Relaxed structures from a DFT study of Sn on Ca's site in CaF2 (Fm-3m)

They can include metastable forms and reference structures, such as a clean host or a free molecule. Learned potentials proposed many of the starting structures, and made any amorphous part.

A periodic cell (Ca19F40Sn, charge +2), relaxed in r2SCAN:
60
Lattice="-2.7192 5.4383 8.1575 8.1575 5.4383 2.7192 -8.1575 5.4383 -2.7192" pbc="T T T"
F -6.933 6.659 -1.501
F -4.156 4.07 -1.336
F -4.152 6.809 -1.336
Ca -2.742 2.759 0.013
Ca 0.001 5.44 0.001
Ca -2.74 8.12 0.015
Ca -5.416 5.439 0.05
F -1.229 9.653 1.223
F 1.215 9.652 1.226
F -6.8 6.81 1.298
F 1.392 4.048 1.354
F -4.068 4.09 1.395
F -1.353 4.053 1.393
F -4.068 6.788 1.396
F -1.353 6.828 1.392
F 1.392 6.828 1.355
F -4.021 9.505 1.358
Ca 0.014 2.763 2.747
Ca 2.77 5.439 2.708
Sn 8.142 5.435 2.715
Ca 0.013 8.116 2.746
Ca -5.437 8.158 2.72
Ca -2.763 10.877 2.736
Ca -2.708 5.44 2.77
F 6.942 6.673 3.944
F -1.381 9.508 4.006
F 1.358 9.507 4.02
F -1.382 12.247 4.005
F 1.396 4.092 4.071
F -4.075 6.81 4.138
F 1.397 6.788 4.071
F 4.141 6.811 4.077
F -6.855 9.506 4.082
F -4.113 9.531 4.087
F -4.114 12.225 4.087
F -1.337 4.069 4.157
F -1.335 6.808 4.157
F -9.644 9.656 4.224
Ca 0.049 5.438 5.419
Ca -2.735 8.2 5.413
Ca 2.72 8.159 5.438
Ca -0.009 10.879 5.391
Ca -2.733 13.555 5.415
Ca -5.485 10.876 5.45
F 1.299 6.81 6.802
F -4.109 9.489 6.805
F -1.364 9.489 6.767
F 1.353 9.53 6.763
F 1.354 12.224 6.762
F -4.11 12.263 6.805
F -1.364 12.267 6.767
F -3.943 6.667 6.933
F -1.499 6.667 6.939
F 4.082 9.505 6.856
Ca 0.029 8.203 8.145
Ca 2.704 10.878 8.115
Ca 0.029 13.552 8.144
F 1.436 9.507 9.495
F 1.434 12.247 9.495
F 4.222 9.643 9.646

A periodic cell (Ca19F40Sn), relaxed in r2SCAN:
60
Lattice="-2.7192 5.4383 8.1575 8.1575 5.4383 2.7192 -8.1575 5.4383 -2.7192" pbc="T T T"
F -4.082 4.084 -1.361
F -4.083 6.794 -1.361
F -6.76 6.85 -1.305
Ca -2.749 2.742 -0.002
Ca -5.439 5.439 0.022
Ca -0.012 5.439 -0.001
Ca -2.749 8.136 -0.002
F -4.094 4.081 1.359
F -1.374 4.087 1.353
F 1.341 4.087 1.362
F 4.058 4.085 1.362
F -6.814 6.799 1.376
F -4.094 6.797 1.36
F -1.374 6.789 1.354
F 1.341 6.79 1.361
F 4.058 6.793 1.362
F -4.108 9.518 1.356
F -1.428 9.465 1.41
F 1.399 9.465 1.415
Ca -0.015 2.739 2.736
Ca -2.727 5.439 2.716
Ca 2.703 5.439 2.716
Sn 8.141 5.441 2.717
Ca -0.015 8.139 2.736
Ca -5.451 8.159 2.718
Ca -2.753 10.877 2.729
F -9.476 9.465 4.029
F -1.375 4.084 4.069
F 1.343 4.082 4.081
F -4.089 6.8 4.062
F -1.374 6.794 4.07
F 1.344 6.796 4.08
F 4.05 6.799 4.075
F 6.731 6.849 4.127
F -6.796 9.517 4.081
F -4.091 9.52 4.077
F -1.372 9.523 4.088
F 1.343 9.517 4.095
F -4.092 12.234 4.077
F -1.372 12.232 4.088
Ca 0.006 5.439 5.429
Ca -2.729 8.178 5.422
Ca 2.706 8.157 5.437
Ca -5.451 10.877 5.442
Ca -0.016 10.877 5.441
Ca -2.73 13.576 5.422
F -4.142 6.849 6.745
F -1.32 6.849 6.75
F 1.361 6.799 6.8
F -4.086 9.526 6.794
F -1.37 9.525 6.803
F 1.35 9.519 6.798
F 4.068 9.517 6.781
F -4.087 12.227 6.795
F -1.37 12.228 6.803
F 1.35 12.235 6.798
Ca 2.695 10.877 8.135
Ca 0.005 8.178 8.159
Ca 0.005 13.576 8.159
F 4.014 9.465 9.462

A periodic cell (Ca19F40Sn, charge -2), relaxed in r2SCAN:
60
Lattice="-2.7192 5.4383 8.1575 8.1575 5.4383 2.7192 -8.1575 5.4383 -2.7192" pbc="T T T"
F -6.648 6.951 -1.152
Ca -2.71 2.747 -0.024
Ca -5.418 5.452 -0.004
Ca -2.698 8.215 0.097
Sn -0.191 10.696 0.177
F -1.308 6.704 1.218
F -4.059 4.09 1.323
F -1.345 4.096 1.326
F -4.12 6.774 1.3
F 1.324 6.839 1.333
F 4.018 6.821 1.349
F -4.219 9.638 1.258
F 1.35 4.131 1.366
F -6.77 6.839 1.44
F 1.5 9.437 1.446
F -2.472 8.445 2.444
Ca 0.013 2.755 2.737
Ca -2.7 5.5 2.657
Ca 2.661 5.509 2.682
Ca -5.335 8.203 2.702
Ca -0.136 8.185 2.69
Ca -2.682 10.764 2.687
F -9.379 9.337 3.922
F -1.381 4.082 4.012
F -1.317 6.694 4.014
F -4.079 6.769 4.04
F 4.065 6.825 4.041
F -4.011 12.235 4.012
F 1.335 4.109 4.087
F 1.342 6.844 4.065
F -6.73 9.534 4.077
F -4.095 9.571 4.134
F 1.391 9.551 4.085
F -1.31 12.226 4.08
F 6.708 6.934 4.173
F -1.253 9.597 4.213
Ca -2.681 8.148 5.369
Ca 2.736 8.158 5.406
Ca -2.691 13.582 5.37
Ca 0.01 5.445 5.454
Ca -5.386 10.915 5.451
Ca 0.058 10.908 5.471
F -1.02 7.129 6.478
F -4.265 6.933 6.644
F 4.091 9.53 6.713
F -4.022 12.249 6.749
F 1.487 6.793 6.811
F -4.029 9.542 6.785
F 1.391 9.514 6.793
F -6.74 9.554 6.775
F -1.312 9.6 6.849
F -1.318 12.224 6.792
F -6.717 12.267 6.8
F 1.409 12.274 6.812
Ca -2.684 10.877 8.113
Ca 2.718 10.88 8.128
Ca 0.031 13.615 8.135
Ca 0.014 8.155 8.17
F 3.998 9.422 9.344
F 1.342 9.562 9.504

A periodic cell (Ca19F40Sn, charge -4), relaxed in r2SCAN:
60
Lattice="-2.7192 5.4383 8.1575 8.1575 5.4383 2.7192 -8.1575 5.4383 -2.7192" pbc="T T T"
F -6.547 6.969 -1.16
Ca -2.678 2.626 -0.12
Ca -5.394 5.436 0.002
Ca -2.732 8.275 0.089
F -1.333 6.719 1.175
F -4.024 4.036 1.278
F -1.299 4.097 1.278
F -4.095 6.766 1.313
F 1.352 4.101 1.415
F 3.97 4.105 1.378
F 1.251 6.763 1.416
F 3.829 6.809 1.391
F -4.348 9.536 1.357
F -6.736 6.83 1.457
F 1.702 9.234 1.672
F -2.355 8.537 2.366
Ca -2.645 5.413 2.587
Ca -2.702 10.78 2.615
Sn 7.29 5.425 2.728
Ca 2.647 5.48 2.746
Ca -0.092 8.228 2.66
Ca 0.07 2.717 2.756
Ca -5.344 8.119 2.826
F -3.967 6.636 3.948
F -9.3 9.366 3.865
F -1.337 4.064 3.975
F -1.297 6.689 3.968
F -3.972 12.216 4.025
F 1.3 4.1 4.125
F 3.99 6.802 4.09
F 1.329 6.879 4.106
F -6.694 9.553 4.078
F -4.015 9.566 4.091
F 1.429 9.589 4.199
F -1.241 12.191 4.184
F -1.243 9.529 4.287
F 6.592 7.104 4.421
Ca 0.029 5.459 5.441
Ca -2.741 8.067 5.405
Ca 2.775 8.172 5.442
Ca -2.63 13.571 5.373
Ca -5.304 10.86 5.466
Ca 0.077 10.877 5.52
F -5.031 7.77 5.777
F -0.993 7.123 6.49
F 4.189 9.48 6.649
F -3.919 12.16 6.717
F 1.531 6.768 6.826
F -6.675 9.626 6.792
F -3.851 9.569 6.819
F 1.374 12.228 6.811
F -6.638 12.27 6.79
F 1.482 9.509 6.868
F -1.199 9.616 6.932
F -1.274 12.246 6.864
Ca 0.066 8.139 8.178
Ca -2.632 10.882 8.156
Ca 0.05 13.673 8.152
Ca 2.728 10.97 8.278
F 3.867 9.178 9.154

A periodic cell (Ca19F40Sn, charge -3, atomic moments summing to 0.5 μB), relaxed in r2SCAN:
60
Lattice="-2.7192 5.4383 8.1575 8.1575 5.4383 2.7192 -8.1575 5.4383 -2.7192" pbc="T T T"
F -6.664 6.896 -1.241
Ca -2.675 2.685 -0.109
Ca -5.421 5.437 -0.008
Ca -2.717 8.197 0.082
F -1.304 6.692 1.212
F -4.025 4.041 1.291
F -1.287 4.074 1.307
F -4.09 6.756 1.303
F -4.282 9.558 1.329
F 1.378 4.084 1.402
F 4.038 4.107 1.387
F -6.74 6.821 1.425
F 1.292 6.777 1.394
F 3.895 6.778 1.409
F 1.622 9.297 1.597
F -2.338 8.54 2.347
Ca -2.644 5.416 2.614
Sn 7.378 5.417 2.727
Ca 2.65 5.47 2.744
Ca -0.083 8.204 2.684
Ca -2.693 10.773 2.69
Ca 0.062 2.726 2.756
Ca -5.341 8.137 2.789
F -3.974 6.656 3.939
F -1.339 4.064 4.02
F -1.302 6.706 4.014
F -9.393 9.424 3.964
F -3.981 12.214 4.046
F 1.318 4.088 4.132
F 4.044 6.787 4.08
F 1.34 6.855 4.104
F -6.724 9.539 4.086
F -4.038 9.563 4.1
F 1.417 9.563 4.171
F -1.26 12.204 4.162
F -1.255 9.556 4.26
F 6.623 7.037 4.368
Ca -2.727 8.098 5.413
Ca 2.777 8.159 5.435
Ca -2.646 13.569 5.396
Ca 0.02 5.447 5.465
Ca -5.335 10.866 5.471
Ca 0.073 10.878 5.507
F -4.982 7.731 5.825
F -1.075 7.039 6.582
F 4.161 9.489 6.689
F 1.508 6.779 6.826
F -6.701 9.602 6.798
F -3.892 9.599 6.837
F -3.979 12.204 6.761
F -1.284 12.248 6.843
F 1.38 12.237 6.798
F -6.699 12.256 6.799
F 1.458 9.514 6.851
F -1.235 9.581 6.89
Ca -2.623 10.877 8.15
Ca 0.057 8.146 8.184
Ca 2.742 10.958 8.197
Ca 0.047 13.646 8.169
F 3.908 9.256 9.227

A periodic cell (Ca19F40Sn, charge -1, atomic moments summing to 0.5 μB), relaxed in r2SCAN:
60
Lattice="-2.7192 5.4383 8.1575 8.1575 5.4383 2.7192 -8.1575 5.4383 -2.7192" pbc="T T T"
F -6.704 6.877 -1.212
Ca -2.732 2.723 -0.004
Ca -5.412 5.445 0.031
Ca -2.731 8.155 -0.011
Sn -0.009 10.846 0.014
F -4.079 4.079 1.344
F -1.361 4.054 1.349
F -1.362 6.7 1.287
F -4.211 9.559 1.337
F 1.345 4.091 1.381
F 4.055 4.094 1.359
F -6.79 6.796 1.412
F -4.08 6.815 1.353
F 1.335 6.801 1.356
F 4.032 6.791 1.365
F 1.521 9.445 1.462
F -1.78 9.129 1.767
Ca -0.007 2.728 2.741
Ca -2.719 5.437 2.688
Ca 2.686 5.452 2.707
Ca -5.434 8.168 2.717
Ca -0.01 8.159 2.731
Ca -2.744 10.876 2.743
F -4.083 6.792 4.045
F -1.379 6.777 3.966
F -9.434 9.438 4.003
F -1.377 4.089 4.058
F 1.321 4.075 4.083
F 1.355 6.802 4.08
F 4.053 6.809 4.074
F -6.769 9.519 4.082
F -4.075 9.516 4.08
F 1.368 9.524 4.111
F -4.043 12.241 4.076
F -1.339 12.236 4.099
F 6.717 6.865 4.155
F -1.332 9.553 4.201
Ca 0.021 5.444 5.42
Ca -2.704 8.161 5.426
Ca 2.72 8.152 5.437
Ca -5.405 10.875 5.448
Ca -2.709 13.59 5.412
Ca 0.007 10.885 5.472
F -0.99 7.14 6.441
F -4.225 6.876 6.696
F 4.076 9.519 6.742
F 1.482 6.774 6.82
F -6.741 9.523 6.789
F -4.051 9.525 6.797
F 1.369 9.51 6.801
F -6.771 12.221 6.799
F -4.06 12.231 6.777
F 1.366 12.247 6.813
F -1.354 12.254 6.807
F -1.345 9.605 6.868
Ca 2.699 10.877 8.126
Ca 0.016 8.162 8.165
Ca -2.714 10.875 8.154
Ca 0.02 13.592 8.161
F 3.986 9.442 9.363

A periodic cell (Ca19F40Sn, charge +1, atomic moments summing to 0.9 μB), relaxed in r2SCAN:
60
Lattice="-2.7192 5.4383 8.1575 8.1575 5.4383 2.7192 -8.1575 5.4383 -2.7192" pbc="T T T"
F -6.855 6.76 -1.405
F -4.127 4.075 -1.347
F -4.127 6.802 -1.347
Ca -2.757 2.753 0.008
Ca -5.435 5.439 0.034
Ca -0.013 5.439 0
Ca -2.756 8.124 0.008
F -6.811 6.807 1.332
F -1.329 9.557 1.315
F 1.303 9.556 1.315
F -4.089 4.087 1.38
F -1.371 4.068 1.378
F 1.364 4.069 1.358
F -4.089 6.791 1.38
F -1.371 6.809 1.378
F 1.364 6.809 1.358
F -4.064 9.51 1.36
Ca -0.006 2.753 2.743
Ca -2.727 5.439 2.748
Ca 2.736 5.439 2.714
Sn 8.145 5.438 2.723
Ca -0.005 8.125 2.742
Ca -5.452 8.158 2.719
Ca -2.767 10.877 2.736
F 6.829 6.758 4.033
F -1.385 9.514 4.043
F -1.385 12.24 4.043
F -1.36 4.075 4.113
F 1.367 4.086 4.075
F -4.091 6.806 4.106
F -1.359 6.802 4.114
F 1.367 6.791 4.075
F 4.093 6.806 4.079
F -6.839 9.509 4.079
F -4.113 9.525 4.082
F 1.346 9.509 4.051
F -9.575 9.557 4.123
F -4.113 12.229 4.082
Ca 0.022 5.439 5.421
Ca -2.739 8.193 5.414
Ca 2.706 8.158 5.438
Ca -5.481 10.877 5.444
Ca -0.018 10.877 5.408
Ca -2.74 13.562 5.414
F -4.047 6.758 6.843
F -1.418 6.758 6.842
F 1.318 6.807 6.798
F -4.11 9.506 6.8
F -1.374 9.507 6.779
F 1.343 9.525 6.777
F 4.066 9.509 6.825
F -4.11 12.247 6.8
F -1.374 12.247 6.779
F 1.343 12.229 6.777
Ca 2.688 10.877 8.122
Ca 0.011 8.192 8.15
Ca 0.01 13.563 8.15
F 1.382 9.514 9.505
F 1.382 12.24 9.504
F 4.111 9.558 9.562

A periodic cell (Ca19F40Sn, charge -1, atomic moments summing to 0.5 μB), relaxed in r2SCAN:
60
Lattice="-2.7192 5.4383 8.1575 8.1575 5.4383 2.7192 -8.1575 5.4383 -2.7192" pbc="T T T"
F -6.765 6.806 -1.268
Ca -2.737 2.694 -0.028
Ca -5.431 5.423 0.033
Ca -2.743 8.166 -0.023
F 1.326 4.039 1.346
F -4.101 4.053 1.342
F -1.383 4.13 1.285
F -4.096 6.809 1.306
F -1.399 6.816 1.33
F 3.969 6.775 1.349
F -4.121 9.508 1.342
F 4.035 4.067 1.353
F 1.282 6.719 1.366
F -6.819 6.792 1.38
F -1.442 9.484 1.439
F 1.582 9.269 1.683
Ca -0.033 2.722 2.729
Ca -2.744 5.431 2.658
Ca 2.672 5.425 2.693
Ca -0.033 8.13 2.74
Ca -5.467 8.155 2.702
Ca -2.779 10.876 2.734
F -9.289 9.268 3.736
F -4.1 6.772 3.943
F -1.409 4.09 3.951
F -1.397 6.777 4.041
F 1.336 4.072 4.062
F 1.32 6.796 4.069
F 3.97 6.768 4.055
F -6.748 9.532 4.073
F -4.095 9.505 4.057
F -1.38 9.52 4.086
F -4.112 12.229 4.061
F 1.321 9.529 4.191
F -1.367 12.205 4.166
F 6.522 7.025 4.372
Ca 0.004 5.426 5.391
Ca 2.69 8.148 5.426
Ca -2.745 8.162 5.39
Ca -5.448 10.875 5.43
Ca -2.74 13.572 5.39
Ca -0.034 10.871 5.471
F -4.35 7.026 6.464
F -1.332 6.81 6.689
F 1.346 6.794 6.784
F -6.746 9.528 6.777
F -1.379 9.478 6.795
F 1.318 9.494 6.827
F 4.043 9.511 6.751
F -4.059 9.58 6.758
F -6.806 12.231 6.776
F -1.396 12.168 6.837
F -4.103 12.26 6.778
F 1.325 12.25 6.786
Ca -2.746 10.868 8.141
Ca 2.654 10.882 8.099
Sn -2.747 16.291 8.145
Ca -0.036 8.128 8.152
Ca -0.046 13.604 8.156
F 3.998 9.493 9.4

A periodic cell (Ca19F40Sn, charge -1, atomic moments summing to 0.5 μB), relaxed in r2SCAN:
60
Lattice="-2.7192 5.4383 8.1575 8.1575 5.4383 2.7192 -8.1575 5.4383 -2.7192" pbc="T T T"
F -4.038 4.081 -1.344
F -4.049 6.793 -1.339
F -6.678 6.881 -1.191
Ca -2.722 2.701 0.018
Ca -0.023 5.463 0.022
Ca -2.748 8.161 0.009
Sn -0.024 10.364 0.023
Ca -5.406 5.48 0.081
F -4.09 4.077 1.375
F -1.379 4.102 1.353
F 1.307 4.097 1.38
F 3.999 4.079 1.389
F -6.821 6.798 1.444
F -4.084 6.832 1.381
F -1.403 6.79 1.367
F 1.321 6.787 1.398
F 3.996 6.793 1.387
F -4.165 9.533 1.38
F -1.603 9.466 1.586
F 1.55 9.459 1.6
Ca -0.03 2.695 2.72
Ca -2.734 5.433 2.722
Ca 2.672 5.432 2.732
Ca -5.465 8.178 2.742
Ca -0.038 8.158 2.742
Ca -2.806 10.917 2.797
F -9.344 9.476 3.899
F -1.391 4.077 4.041
F -4.107 6.797 4.04
F -1.389 6.792 4.041
F 1.321 4.075 4.085
F 1.333 6.833 4.077
F 3.994 6.799 4.1
F -6.775 9.531 4.102
F -4.096 9.514 4.116
F -4.1 12.267 4.119
F 6.625 6.882 4.246
F -1.379 9.521 4.157
F 1.333 9.535 4.162
F -1.381 12.229 4.155
Ca 0.034 5.484 5.401
Ca -2.735 8.137 5.48
Ca 2.692 8.171 5.462
Ca -5.445 10.874 5.468
Ca -0.036 10.871 5.483
Ca -2.733 13.592 5.453
F -4.253 6.893 6.669
F -1.234 6.888 6.672
F 1.395 6.797 6.819
F -4.069 9.546 6.82
F 1.322 9.516 6.831
F 4.054 9.531 6.768
F -4.091 12.233 6.804
F -1.369 12.233 6.83
F 1.317 12.266 6.824
F -1.386 9.545 6.851
Ca 2.64 10.915 8.128
Ca -0.045 8.138 8.182
Ca -0.023 13.595 8.193
F 3.869 9.478 9.342

A periodic cell (Ca19F40Sn, charge -4), relaxed in r2SCAN:
60
Lattice="-2.7192 5.4383 8.1575 8.1575 5.4383 2.7192 -8.1575 5.4383 -2.7192" pbc="T T T"
F -5.803 7.658 -0.437
Ca -2.641 2.687 -0.057
Ca -5.448 5.472 -0.016
Ca -2.722 8.243 0.054
F -1.263 6.762 1.163
F -4.037 4.043 1.29
F -1.289 4.149 1.265
F -4.004 6.706 1.287
F -4.216 9.585 1.314
F 1.305 4.188 1.366
F 1.325 6.791 1.37
F 3.953 6.788 1.447
F -6.742 6.731 1.6
F 1.72 9.24 1.573
F -2.288 8.559 2.326
Ca -2.593 5.429 2.595
Ca 0.154 2.648 2.749
Ca 2.657 5.442 2.716
Ca -5.274 8.102 2.709
Ca -0.044 8.254 2.688
Ca -2.647 10.769 2.745
Sn 7.791 5.808 3.316
F -3.94 6.66 3.922
F -1.272 4.042 4.025
F -1.269 6.688 3.992
F -9.384 9.48 4.04
F -3.949 12.227 4.042
F 1.369 4.068 4.149
F 3.989 6.745 4.069
F 1.34 6.833 4.073
F -6.679 9.461 4.062
F -4.017 9.497 4.101
F 1.435 9.515 4.169
F -1.241 9.514 4.321
F -1.232 12.168 4.258
F 6.356 7.265 4.614
Ca 0.067 5.42 5.446
Ca -2.654 8.088 5.438
Ca 2.806 8.127 5.424
Ca -5.269 10.847 5.433
Ca -2.6 13.593 5.416
Ca 0.109 10.825 5.553
F -4.74 7.495 6.026
F -0.975 7.033 6.532
F 4.204 9.504 6.677
F -6.516 12.237 6.678
F -3.862 12.162 6.696
F 1.557 6.697 6.763
F -6.634 9.59 6.778
F -3.874 9.596 6.795
F 1.487 9.432 6.865
F -1.211 9.56 6.919
F 1.471 12.179 6.881
F -1.2 12.26 6.855
Ca -2.621 10.9 8.12
Ca 2.829 10.86 8.22
Ca 0.127 13.608 8.175
Ca 0.033 8.117 8.264
F 3.915 9.188 9.226
F 1.339 9.602 9.504

A periodic cell (Ca38F78Sn, charge +2), relaxed in r2SCAN:
117
Lattice="-8.1575 5.4383 8.1575 -8.1575 -8.1575 5.4383 8.1575 5.4383 8.1575" pbc="T T T"
F -1.226 -1.218 1.229
Ca -2.764 -0.001 2.764
F -1.365 -1.358 4.023
F -1.365 1.375 4.005
F 1.365 1.375 3.999
F -4.072 -4.073 4.081
F -4.081 -1.363 4.084
F -4.083 1.355 4.086
Ca -5.394 -5.39 5.44
Ca -5.446 -0.019 5.44
Ca 0.003 0.003 5.421
Ca -2.721 2.728 5.431
Ca 2.722 2.724 5.431
Ca -2.717 -2.719 5.458
F -6.934 -6.933 6.659
F -6.794 -4.136 6.799
F -4.079 -4.076 6.805
F -6.813 -1.36 6.8
F -4.079 -1.358 6.798
F -1.348 -1.359 6.798
F -6.793 1.416 6.796
F -4.078 1.357 6.794
F -1.359 1.362 6.754
F 1.358 1.362 6.756
F -4.149 4.074 6.789
F -1.384 4.09 6.793
F 1.385 4.091 6.792
F 4.148 4.074 6.791
F -6.933 4.211 6.94
Ca -2.716 0 8.14
Ca 0.001 2.732 8.129
Ca -8.159 -5.379 8.202
Ca -5.445 -2.7 8.156
Ca -8.156 0.019 8.162
Ca -5.396 2.67 8.158
Ca -2.737 5.438 8.156
Ca 2.742 5.439 8.16
Sn 8.153 5.437 8.157
F -6.935 4.216 9.388
F -9.514 -4.054 9.52
F -6.801 -4.054 9.523
F -4.085 -4.074 9.51
F -4.082 -1.356 9.516
F -9.517 -1.315 9.52
F -6.799 -1.318 9.519
F -9.523 1.438 9.532
F -6.795 1.436 9.535
F -4.072 1.355 9.513
F -1.358 1.362 9.493
F 1.359 1.362 9.49
F -4.148 4.072 9.522
F -1.383 4.073 9.504
F 1.383 4.072 9.505
F 4.148 4.069 9.522
F -1.365 -1.36 9.569
Ca -2.763 -2.717 10.833
Ca 0 0.043 10.816
Ca -8.159 -2.689 10.89
Ca -10.877 0.008 10.884
Ca -5.438 0.007 10.883
Ca -8.159 2.674 10.937
Ca -2.719 2.711 10.87
Ca 2.721 2.713 10.871
Ca -5.393 5.436 10.926
Ca 0.002 5.409 10.864
F -12.307 -1.353 12.232
F -9.54 -1.354 12.248
F -4.011 -1.352 12.23
F -1.362 1.282 12.221
F 1.365 1.281 12.221
F -4.084 1.365 12.242
F -1.358 4.036 12.235
F 1.359 4.035 12.233
F -6.793 4.077 12.184
F -4.074 4.073 12.238
F -4.072 6.794 12.244
F -1.355 6.772 12.231
F 1.357 6.773 12.234
F -6.774 -1.355 12.251
F -9.515 1.358 12.264
F -6.799 1.357 12.262
F -1.226 -1.499 12.368
Ca -8.158 -0.014 13.625
Ca -2.763 0.044 13.596
Ca -5.442 2.721 13.616
Ca 0.002 2.701 13.592
Ca -2.713 5.42 13.597
Ca 0 8.099 13.553
F -1.22 -1.488 14.818
F -12.306 -1.355 14.962
F -9.541 -1.372 14.963
F -6.773 -1.372 14.96
F -4.009 -1.354 14.966
F -1.366 1.305 14.956
F -9.515 1.357 14.998
F -6.798 1.357 14.999
F -4.079 1.362 14.96
F -6.811 4.077 14.956
F -4.077 4.077 14.957
F -1.345 4.079 14.955
F -4.078 6.795 14.951
F -1.364 6.853 14.956
F -1.22 9.648 15.092
Ca -10.879 -0.006 16.323
Ca -5.435 -0.008 16.323
Ca -8.157 2.716 16.334
Ca -2.712 2.737 16.316
Ca -5.443 5.436 16.294
Ca -2.762 8.114 16.314
F -4.074 1.363 17.669
F -6.792 4.079 17.732
F -4.076 4.083 17.671
F -4.085 6.791 17.671
F -9.523 1.345 17.753
F -6.792 1.343 17.75
Ca -5.395 2.719 18.985
F -6.935 3.939 20.526

A periodic cell (Ca38F78Sn), relaxed in r2SCAN:
117
Lattice="-8.1575 5.4383 8.1575 -8.1575 -8.1575 5.4383 8.1575 5.4383 8.1575" pbc="T T T"
F -1.417 -1.418 1.417
Ca -2.739 0 2.744
F -4.072 -4.074 4.077
F -4.087 -1.36 4.088
F -1.356 -1.358 4.091
F -4.085 1.361 4.084
F -1.358 1.36 4.094
F 1.363 1.358 4.093
Ca -5.415 -5.419 5.44
Ca -2.713 -2.713 5.44
Ca -5.444 -0.002 5.443
Ca 0 0.001 5.445
Ca -2.716 2.718 5.441
Ca 2.718 2.719 5.442
F -6.741 4.023 6.742
F -6.798 -4.068 6.794
F -4.073 -4.071 6.799
F -6.801 -1.36 6.799
F -4.078 -1.359 6.796
F -1.357 -1.36 6.8
F -6.8 1.348 6.8
F -4.074 1.352 6.798
F -1.359 1.36 6.802
F 1.361 1.36 6.804
F -4.063 4.079 6.798
F -1.355 4.079 6.797
F 1.357 4.079 6.796
F 4.065 4.078 6.801
F -6.744 -6.743 6.856
Ca -8.156 -5.419 8.181
Ca -5.443 -2.717 8.154
Ca -8.157 -0.008 8.16
Ca -2.714 -0.004 8.155
Ca -5.416 2.7 8.159
Ca 0.001 2.723 8.152
Sn -8.156 5.437 8.16
Ca -2.711 5.437 8.159
Ca 2.713 5.439 8.157
F -9.515 -4.073 9.522
F -6.796 -4.073 9.524
F -4.085 -4.08 9.51
F -9.516 -1.365 9.521
F -6.796 -1.365 9.518
F -4.085 -1.358 9.509
F -1.359 -1.364 9.505
F -9.516 1.345 9.516
F -6.798 1.345 9.518
F -4.071 1.353 9.517
F -1.361 1.365 9.512
F 1.362 1.365 9.51
F -4.063 4.079 9.518
F -1.354 4.077 9.516
F 1.356 4.078 9.518
F 4.066 4.082 9.517
F -6.743 4.02 9.573
Ca -8.156 -2.715 10.883
Ca -2.744 -2.719 10.858
Ca -10.874 -0.004 10.879
Ca -5.441 -0.003 10.878
Ca 0 0.021 10.853
Ca -8.156 2.699 10.9
Ca -2.716 2.722 10.876
Ca 2.717 2.722 10.876
Ca -5.415 5.436 10.896
Ca 0 5.434 10.872
F -12.224 -1.363 12.238
F -9.512 -1.359 12.237
F -6.801 -1.358 12.239
F -4.092 -1.36 12.237
F -1.412 -1.303 12.184
F -9.518 1.354 12.244
F -6.796 1.354 12.243
F -4.085 1.366 12.237
F -1.359 1.371 12.237
F 1.359 1.372 12.238
F -4.071 4.077 12.245
F -1.36 4.082 12.237
F 1.359 4.083 12.234
F -4.072 6.798 12.244
F -1.361 6.791 12.231
F 1.359 6.791 12.233
F -6.798 4.082 12.251
Ca -8.157 -0.004 13.602
Ca -2.743 0.02 13.596
Ca -5.444 2.724 13.599
Ca 0.001 2.726 13.595
Ca -2.714 5.435 13.601
Ca 0 8.137 13.574
F -1.413 9.463 14.898
F -12.221 -1.36 14.954
F -9.514 -1.36 14.959
F -6.801 -1.36 14.957
F -4.093 -1.361 14.958
F -1.414 -1.305 15.01
F -9.517 1.359 14.951
F -6.797 1.358 14.953
F -4.083 1.367 14.956
F -1.357 1.369 14.954
F -6.8 4.078 14.956
F -4.078 4.078 14.958
F -1.356 4.078 14.956
F -4.083 6.789 14.956
F -1.359 6.787 14.96
Ca -10.874 -0.001 16.313
Ca -5.441 0 16.314
Ca -8.157 2.717 16.309
Ca -2.713 2.72 16.313
Ca -5.443 5.432 16.314
Ca -2.742 8.138 16.315
F -9.519 1.361 17.662
F -6.798 1.359 17.66
F -4.071 1.357 17.67
F -6.8 4.076 17.665
F -4.07 4.078 17.667
F -4.085 6.792 17.677
Ca -5.416 2.717 19.011
F -6.741 4.136 20.337
